IrCoPbO6 (P-31c)

IrCoPbO6 was derived from IrCoPbO6 (P312) by rearranging the Co and Ir atoms into a pattern of space group P-31c.

VASP relaxed the cell in r2SCAN, with PBE PAW potentials (O, Co, Ir, Pb_d), a 520 eV cutoff, Gaussian smearing of 0.1 eV. A copy was also relaxed with PBEsol (Quantum ESPRESSO) and the machine-learned potential MACE-MPA-0.

Computing times, on virtual CPUs of a shared Intel Xeon server
Method | k-points | One run
r2SCAN (VASP) | 7×7×3 | not given
PBEsol (Quantum ESPRESSO) | 7×7×3 | 1.9 min on 8 CPUs
mBEEF (VASP) | 7×7×3 | not given
HSE06 (VASP) | 4×4×2 | not given
MACE-MPA-0 | n/a | under 1 s on 1 CPU
PBEsol+DMFT (w2dynamics) | 8×8×4 | not given
One run is the wall time to compute the 18-atom cell from scratch, at fixed geometry with those k-points, plus any analysis of its bands, orbitals and charges, which differs between methods. DMFT's k-points and times are for primitive cells, which can have fewer atoms, and one run covers its bands and all the iterations of its loop.

The properties listed below are for a state with no moment on Co. The density of states is a broadened average over interpolated bands, and can be 20% or more from the value at the Fermi level itself.

The crystal is trigonal (P-31c). Its primitive cell in POSCAR format:
IrCoPbO6
1.0
5.0828 0 0
-2.5414 4.4018 0
0 0 9.6713
O Co Ir Pb
12 2 2 2
Direct
0.021 0.3896 0.1422
0.0009 0.3795 0.6422
0.6269 0.6314 0.1422
0.6369 0.6214 0.6422
0.385 0.9955 0.1422
0.395 0.0155 0.6422
0.6269 0.9955 0.3578
0.6369 0.0155 0.8578
0.385 0.3896 0.3578
0.395 0.3795 0.8578
0.021 0.6314 0.3578
0.0009 0.6214 0.8578
0.3443 0.6721 0.25
0.6776 0.3388 0.75
0.3443 0.6721 0.75
0.6776 0.3388 0.25
0.011 0.0055 0
0.011 0.0055 0.5

Property | r2SCAN | PBEsol | MACE-MPA-0
Formation energy (eV/atom) | −1.005 | −0.961 | n/a
Volume per atom (Å³) | 12.02 | 12.12 | 12.81
Bulk modulus (GPa) | n/a | n/a | 78
Density of states within 0.4 eV of E_F (states/eV per atom) | 0.62 | 0.67 | n/a

It has no band gap in r2SCAN, and the states at the Fermi level are mainly Ir d and O p. Dynamical mean-field theory (PBEsol+DMFT in w2dynamics; U = 8.1 eV and J = 0.88 eV on Co d; a static U of 8 eV on O p) describes the paramagnet at 600 K. Such results depend on U and J, and some true Mott insulators stay metals. The paramagnet is a Fermi liquid. It has a mass enhancement of 1.0 and no large unscreened d moment.

At 0 K, MACE-MPA-0 finds no imaginary vibration in a supercell of 72 atoms.